Relaxed structures: Ta2NbN3

Biaxial strain was applied to Ta2NbN3 in the (0001) plane. Positive strain is tensile. The atoms and the rest of the lattice relaxed, so that the only stress is the imposed one.

Ta2NbN3 (P-6), -1.2% biaxial strain in the (0001) plane, relaxed in PBE (VASP):
{"group": "P-6", "cell": {"a": 5.172, "c": 2.941}, "sites": [["N", "3j", 0.0024, 0.3939, 0], ["Nb", "1f", "2/3", "1/3", 0.5], ["Ta", "1a", 0, 0, 0], ["Ta", "1d", "1/3", "2/3", 0.5]]}

Ta2NbN3 (P-6), -2.4% biaxial strain in the (0001) plane, relaxed in PBE (VASP):
{"group": "P-6", "cell": {"a": 5.109, "c": 2.96}, "sites": [["N", "3j", 0.0021, 0.3956, 0], ["Nb", "1f", "2/3", "1/3", 0.5], ["Ta", "1a", 0, 0, 0], ["Ta", "1d", "1/3", "2/3", 0.5]]}

Ta2NbN3 (P-6), -3.6% biaxial strain in the (0001) plane, relaxed in PBE (VASP):
{"group": "P-6", "cell": {"a": 5.046, "c": 2.981}, "sites": [["N", "3j", 0.0017, 0.3976, 0], ["Nb", "1f", "2/3", "1/3", 0.5], ["Ta", "1a", 0, 0, 0], ["Ta", "1d", "1/3", "2/3", 0.5]]}

Ta2NbN3 (P-6), -3.6% biaxial strain in the (0001) plane, other dimensions held, relaxed in PBE (VASP):
{"group": "P-6", "cell": {"a": 5.046, "c": 2.922}, "sites": [["N", "3j", 0.0015, 0.3973, 0], ["Nb", "1f", "2/3", "1/3", 0.5], ["Ta", "1a", 0, 0, 0], ["Ta", "1d", "1/3", "2/3", 0.5]]}
